Relaxed structures: CuAlSe2

One point defect at a time was put into CuAlSe2: Al vacancy; Se vacancy; Al-on-Se antisite. The perfect cell has 32 atoms. Its lattice was held, and the atoms relaxed.

A neutral Al vacancy in CuAlSe2 (P42/m), 32-atom cell, relaxed in r2SCAN:
{"group": "I-4", "cell": {"a": 11.714, "c": 12.31}, "sites": [["Al", "2a", 0, 0, 0], ["Al", "2c", 0, 0.5, 0.25], ["Al", "2d", 0, 0.5, 0.75], ["Al", "4e", 0, 0, 0.2625], ["Al", "4f", 0, 0.5, 0.5024], ["Cu", "8g", 0.008, 0.7521, 0.7622], ["Cu", "8g", 0.0108, 0.7859, 0.4683], ["Se", "8g", 0.0982, 0.6238, 0.3805], ["Se", "8g", 0.1048, 0.8669, 0.621], ["Se", "8g", 0.107, 0.1136, 0.8662], ["Se", "8g", 0.1118, 0.3819, 0.6317]]}

A neutral Al vacancy in CuAlSe2 (P42/m), 32-atom cell, relaxed in PBEsol:
{"group": "I-4", "cell": {"a": 11.38, "c": 12.228}, "sites": [["Al", "2a", 0, 0, 0], ["Al", "2c", 0, 0.5, 0.25], ["Al", "2d", 0, 0.5, 0.75], ["Al", "4e", 0, 0, 0.2645], ["Al", "4f", 0, 0.5, 0.502], ["Cu", "8g", 0.0069, 0.7513, 0.7609], ["Cu", "8g", 0.0103, 0.7783, 0.4704], ["Se", "8g", 0.1099, 0.6215, 0.3801], ["Se", "8g", 0.1114, 0.8637, 0.6191], ["Se", "8g", 0.1129, 0.1151, 0.8654], ["Se", "8g", 0.1142, 0.3748, 0.6306]]}

A neutral Al vacancy in CuAlSe2 (P42/m), 32-atom cell, relaxed in r2SCAN+D3(BJ)-ATM:
{"group": "I-4", "cell": {"a": 11.486, "c": 12.202}, "sites": [["Al", "2a", 0, 0, 0], ["Al", "2c", 0, 0.5, 0.25], ["Al", "2d", 0, 0.5, 0.75], ["Al", "4e", 0, 0, 0.2623], ["Al", "4f", 0, 0.5, 0.5015], ["Cu", "8g", 0.0052, 0.7529, 0.7618], ["Cu", "8g", 0.0156, 0.7839, 0.469], ["Se", "8g", 0.1075, 0.6211, 0.3799], ["Se", "8g", 0.1118, 0.8663, 0.6223], ["Se", "8g", 0.1129, 0.8868, 0.1332], ["Se", "8g", 0.1139, 0.379, 0.6304]]}

A neutral Se vacancy in CuAlSe2 (P42/m), 32-atom cell, relaxed in r2SCAN:
31
Lattice="-5.8568 5.8568 6.1552 5.8568 5.8568 6.1552 5.8568 5.8568 -6.1552" pbc="T T T"
Se 4.802 7.251 -3.169
Cu 2.934 5.992 -2.993
Se 4.398 4.752 0
Cu 5.939 8.824 0
Se 4.496 10.562 0
Al -0.296 6.059 1.382
Al 0.124 11.553 1.536
Al 5.839 11.828 1.592
Se 1.105 4.686 2.835
Cu 2.934 5.992 2.993
Se 4.526 13.299 3.025
Se -1.33 7.442 3.13
Cu 2.917 11.718 3.128
Se 4.802 7.251 3.169
Se 1.26 10.174 3.166
Se 6.962 10.543 3.32
Al -0.017 5.972 4.563
Al 0.054 11.706 4.612
Al 5.561 11.916 4.774
Se -4.38 6.987 6.155
Se 1.435 7.097 6.155
Cu 5.819 8.7 6.155
Cu -0.022 8.841 6.155
Se 4.27 10.368 6.155
Se 1.491 12.908 6.155
Cu 5.763 13.891 6.155
Se 4.717 16.045 6.155
Al 0.054 11.706 7.698
Se 1.26 10.174 9.144
Cu 2.917 11.718 9.182
Al 0.124 11.553 10.774

A neutral Se vacancy in CuAlSe2 (P42/m), 32-atom cell, relaxed in PBEsol:
31
Lattice="-5.69 5.69 6.1141 5.69 5.69 6.1141 5.69 5.69 -6.1141" pbc="T T T"
Se 4.677 7.141 -3.14
Cu 2.865 5.816 -2.958
Se 4.198 4.626 0
Cu 5.778 8.562 0
Se 4.29 10.248 0
Al -0.331 5.862 1.373
Al 0.143 11.251 1.529
Al 5.676 11.486 1.584
Se 1.075 4.469 2.8
Cu 2.865 5.816 2.958
Se 4.396 13.01 3.004
Se 4.677 7.141 3.14
Se -1.294 7.32 3.11
Se 1.237 9.805 3.143
Cu 2.857 11.379 3.197
Se 6.765 10.159 3.314
Al -0.014 5.796 4.53
Al 0.064 11.376 4.582
Al 5.359 11.552 4.741
Se -4.137 6.805 6.114
Se 1.48 6.89 6.114
Cu 5.642 8.417 6.114
Cu -0.014 8.593 6.114
Se 4.027 10.003 6.114
Se 1.556 12.543 6.114
Cu 5.535 13.522 6.114
Se 4.494 15.633 6.114
Al 0.064 11.376 7.646
Cu 2.857 11.379 9.031
Se 1.237 9.805 9.086
Al 0.143 11.251 10.699

A neutral Se vacancy in CuAlSe2 (P42/m), 32-atom cell, relaxed in r2SCAN+D3(BJ)-ATM:
31
Lattice="-5.7431 5.7431 6.1009 5.7431 5.7431 6.1009 5.7431 5.7431 -6.1009" pbc="T T T"
Se 4.718 7.178 -3.134
Cu 2.878 5.884 -2.961
Se 4.256 4.671 0
Cu 5.831 8.65 0
Se 4.349 10.347 0
Al -0.293 5.931 1.372
Al 0.124 11.346 1.523
Al 5.725 11.588 1.578
Se 1.087 4.531 2.809
Cu 2.878 5.884 2.961
Se 4.441 13.09 2.997
Se 4.718 7.178 3.134
Se -1.302 7.347 3.104
Se 1.232 9.923 3.13
Cu 2.871 11.481 3.131
Se 6.83 10.275 3.291
Al -0.018 5.845 4.523
Al 0.056 11.48 4.571
Al 5.45 11.674 4.729
Se -4.226 6.859 6.101
Se 1.461 6.946 6.101
Cu 5.71 8.528 6.101
Cu -0.028 8.664 6.101
Se 4.12 10.148 6.101
Se 1.526 12.654 6.101
Cu 5.664 13.643 6.101
Se 4.559 15.76 6.101
Al 0.056 11.48 7.631
Se 1.232 9.923 9.072
Cu 2.871 11.481 9.07
Al 0.124 11.346 10.679

A neutral Al-on-Se antisite in CuAlSe2 (P42/m), 32-atom cell, spin-polarized, relaxed in r2SCAN:
32
Lattice="-5.8568 5.8568 6.1552 5.8568 5.8568 6.1552 5.8568 5.8568 -6.1552" pbc="T T T"
Se 4.683 7.202 -3.237
Cu 2.768 6.343 -2.156
Al 5.783 5.86 -1.546
Cu 0.005 2.917 0
Se 4.458 4.48 0
Al 2.184 7.325 0
Se 6.791 7.349 0
Cu 4.442 8.163 0
Se 4.522 10.579 0
Al 5.783 5.86 1.546
Al 0.016 6.089 1.528
Al 0.051 11.516 1.541
Al 5.986 11.72 1.549
Cu 2.768 6.343 2.156
Se 1.332 4.617 2.909
Se 4.682 13.24 2.961
Cu -2.89 5.904 3.102
Cu 2.967 11.76 3.053
Se 4.683 7.202 3.237
Se -1.174 7.383 3.195
Se 1.275 10.257 3.2
Se 7.189 10.473 3.247
Al 0.129 5.863 4.606
Al 5.873 11.945 4.627
Se -4.47 6.957 6.155
Se 1.627 6.955 6.155
Cu 0.086 8.619 6.155
Se 4.533 10.628 6.155
Cu 5.797 13.954 6.155
Se 4.644 15.992 6.155
Se 1.275 10.257 9.11
Al 0.051 11.516 10.769

A neutral Al-on-Se antisite in CuAlSe2 (P42/m), 32-atom cell, spin-polarized, relaxed in PBEsol:
32
Lattice="-5.69 5.69 6.1141 5.69 5.69 6.1141 5.69 5.69 -6.1141" pbc="T T T"
Se 4.468 7.068 -3.246
Cu 2.655 5.947 -2.309
Al 5.564 5.754 -1.53
Se 4.223 4.338 0
Al 2.448 6.933 0
Se 6.765 7.136 0
Cu 0.197 7.825 0
Cu 4.59 8.085 0
Se 4.189 10.382 0
Al 5.564 5.754 1.53
Al -0.009 5.887 1.502
Al 0.098 11.225 1.535
Al 5.758 11.407 1.541
Cu 2.655 5.947 2.309
Se 1.137 4.293 2.921
Cu -2.781 5.81 3.031
Se 4.583 13.009 2.963
Cu 2.909 11.5 3.083
Se 4.468 7.068 3.246
Se -1.107 7.319 3.151
Se 1.265 9.959 3.23
Se 6.827 9.983 3.194
Al 0.068 5.717 4.574
Al 5.681 11.577 4.612
Se 1.65 6.719 6.114
Se -4.284 6.885 6.114
Cu 0.015 8.296 6.114
Cu 5.598 8.588 6.114
Se 4.192 10.366 6.114
Se 4.6 15.465 6.114
Se 1.265 9.959 8.999
Al 0.098 11.225 10.693

A neutral Al-on-Se antisite in CuAlSe2 (P42/m), 32-atom cell, spin-polarized, relaxed in r2SCAN+D3(BJ)-ATM:
32
Lattice="-5.7431 5.7431 6.1009 5.7431 5.7431 6.1009 5.7431 5.7431 -6.1009" pbc="T T T"
Se 4.633 7.152 -3.209
Cu 2.805 6.245 -2.022
Al 5.695 5.746 -1.54
Se 4.323 4.39 0
Se 6.736 7.203 0
Al 2.017 7.274 0
Cu 4.309 7.915 0
Se 4.474 10.342 0
Al 5.695 5.746 1.54
Al -0.019 5.96 1.522
Al 0.031 11.297 1.525
Al 5.931 11.492 1.537
Cu 2.805 6.245 2.022
Se 1.375 4.523 2.848
Se 4.568 13.004 2.906
Cu 2.892 11.487 2.96
Cu -2.851 5.744 3.141
Se 1.223 9.969 3.148
Se 4.633 7.152 3.209
Se -1.175 7.261 3.195
Se 7.118 10.266 3.253
Al 0.187 5.749 4.563
Al 5.724 11.703 4.579
Se -4.316 6.801 6.101
Se 1.692 6.844 6.101
Cu 0.095 8.448 6.101
Cu 5.741 8.581 6.101
Se 4.364 10.399 6.101
Cu 5.525 13.711 6.101
Se 4.406 15.749 6.101
Se 1.223 9.969 9.054
Al 0.031 11.297 10.677
